Computed properties of NaAlBiH (P63mc)

This crystal was modelled from NaAlAsH (P63mc) by replacing As by Bi.

The geometry is from HSE06 (our DFT code, 420 eV cutoff) under symmetry constraints. Single-point runs followed with G0W0@HSE06 (VASP). Values from r2SCAN (our DFT code) and the machine-learned potential PET-OMat-S follow a separate relaxation.

Computing times, on virtual CPUs of a shared AMD EPYC server
Method | k-points | One run
HSE06 (our DFT code) | 8×8×3 | 42 s on 4 CPUs
r2SCAN (our DFT code) | 8×8×3 | 29 s on 1 CPU
r2SCAN+D3(BJ) (GPAW) | 8×8×3 | not given
DD-PBE0 (VASP) | 4×4×2 | not given
G0W0@HSE06 (VASP) | 4×4×1 | not given
evGW0@r2SCAN (VASP) | 4×4×1 | not given
PET-OMat-S | n/a | under 1 s on 1 CPU
One run is the wall time to compute the 8-atom cell from scratch, at fixed geometry with those k-points, plus any analysis of its bands, orbitals and charges, which differs between methods. One run of DD-PBE0 (VASP) leaves out the run for its permittivity.

The G0W0@HSE06 gap is rough, as its basis and k-mesh aren't fully converged. Spin-orbit coupling is left out of the properties listed below, though the crystal holds Bi.

data_NaAlBiH
_symmetry_space_group_name_H-M 'P63mc'
_symmetry_Int_Tables_number 186
_cell_length_a 4.397
_cell_length_b 4.397
_cell_length_c 11.293
_cell_angle_alpha 90
_cell_angle_beta 90
_cell_angle_gamma 120
loop_
_atom_site_label
_atom_site_fract_x
_atom_site_fract_y
_atom_site_fract_z
H1 0 0 0.0729
Na1 0.3333 0.6667 0.0107
Al1 0 0 0.2192
Bi1 0.3333 0.6667 0.311

Na has 3 H at 2.63 Å.

Property | Method and value
Band gap (eV) | HSE06 gives 1.42, G0W0@HSE06 gives 1.92, r2SCAN gives 1.28
Formation energy (eV/atom) | HSE06 gives −0.234, r2SCAN gives −0.255, PET-OMat-S gives −0.148
Volume per atom (Å³) | HSE06 gives 23.64, r2SCAN gives 23.55, PET-OMat-S gives 24.39
Bulk modulus (GPa) | PET-OMat-S gives 20
Harmonic-mean electron mass (m_e) | r2SCAN gives 0.080
Harmonic-mean hole mass (m_e) | r2SCAN gives 0.18

In HSE06 the gap is direct. The self-consistent evGW0@r2SCAN in the program VASP gives a band gap of 1.92 eV. All-electron WC in the program FLEUR disagrees on the band gap, giving 0.78 eV.

At 0 K, HSE06 finds no imaginary vibration at the zone centre.